Relaxed structures: SrPd2Au4

Films of SrPd2Au4 with (100) faces were cut to different thicknesses. Each has the bulk's composition, and bare surfaces. Indices refer to the conventional cell of the ordered crystal (I4/mmm). The in-plane lattice was held at the bulk's, and all atoms relaxed.

The (100) surface of SrPd2Au4 (I4/mmm), 3.5 Å film, relaxed in r2SCAN:
7
Lattice="7.0291 0 0 0 5.4326 0 0 0 15.7545" pbc="T T F"
Au 2.145 0 6.504
Au 4.884 0 6.504
Pd 0 1.339 7.877
Sr 3.515 2.716 7.877
Pd 0 4.093 7.877
Au 2.145 0 9.251
Au 4.884 0 9.251

The (100) surface of SrPd2Au4 (I4/mmm), 3.5 Å film, relaxed in PBEsol:
7
Lattice="6.9531 0 0 0 5.3788 0 0 0 15.7545" pbc="T T F"
Au 2.119 0 6.517
Au 4.835 0 6.517
Pd 0 1.328 7.877
Sr 3.477 2.689 7.877
Pd 0 4.051 7.877
Au 2.119 0 9.237
Au 4.835 0 9.237

The (100) surface of SrPd2Au4 (I4/mmm), 7.0 Å film, relaxed in r2SCAN:
14
Lattice="7.0291 0 0 0 5.4326 0 0 0 19.2309" pbc="T T F"
Au 2.104 0 6.618
Au 4.925 0 6.618
Sr 3.515 2.716 7.555
Pd 0 1.336 7.954
Pd 0 4.097 7.954
Au 2.062 0 9.392
Au 4.967 0 9.392
Au 1.453 2.716 9.839
Au 5.576 2.716 9.839
Pd 3.515 1.38 11.277
Pd 3.515 4.052 11.277
Sr 0 0 11.676
Au 1.41 2.716 12.612
Au 5.619 2.716 12.612

The (100) surface of SrPd2Au4 (I4/mmm), 7.0 Å film, relaxed in PBEsol:
14
Lattice="6.9531 0 0 0 5.3788 0 0 0 19.2309" pbc="T T F"
Au 2.086 0 6.642
Au 4.868 0 6.642
Sr 3.477 2.689 7.574
Pd 0 1.327 7.961
Pd 0 4.052 7.961
Au 2.036 0 9.387
Au 4.917 0 9.387
Au 1.44 2.689 9.844
Au 5.513 2.689 9.844
Pd 3.477 1.363 11.27
Pd 3.477 4.016 11.27
Sr 0 0 11.657
Au 1.391 2.689 12.588
Au 5.562 2.689 12.588

The (100) surface of SrPd2Au4 (I4/mmm), 10.4 Å film, relaxed in r2SCAN:
21
Lattice="7.0291 0 0 0 5.4326 0 0 0 22.7074" pbc="T T F"
Au 2.088 0 6.538
Au 4.941 0 6.538
Sr 3.515 2.716 7.534
Pd 0 1.339 8.008
Pd 0 4.094 8.008
Au 2.145 0 9.278
Au 4.884 0 9.278
Au 1.475 2.716 9.922
Au 5.554 2.716 9.922
Sr 0 0 11.354
Pd 3.515 1.352 11.354
Pd 3.515 4.08 11.354
Au 1.475 2.716 12.785
Au 5.554 2.716 12.785
Au 2.145 0 13.43
Au 4.884 0 13.43
Pd 0 1.339 14.699
Pd 0 4.094 14.699
Sr 3.515 2.716 15.173
Au 2.088 0 16.169
Au 4.941 0 16.169

The (100) surface of SrPd2Au4 (I4/mmm), 10.4 Å film, relaxed in PBEsol:
21
Lattice="6.9531 0 0 0 5.3788 0 0 0 22.7074" pbc="T T F"
Au 2.069 0 6.581
Au 4.884 0 6.581
Sr 3.477 2.689 7.574
Pd 0 1.327 8.028
Pd 0 4.051 8.028
Au 2.116 0 9.296
Au 4.837 0 9.296
Au 1.456 2.689 9.938
Au 5.498 2.689 9.938
Sr 0 0 11.354
Pd 3.477 1.339 11.354
Pd 3.477 4.04 11.354
Au 1.456 2.689 12.769
Au 5.498 2.689 12.769
Au 2.116 0 13.411
Au 4.837 0 13.411
Pd 0 1.327 14.68
Pd 0 4.051 14.68
Sr 3.477 2.689 15.134
Au 2.069 0 16.126
Au 4.884 0 16.126
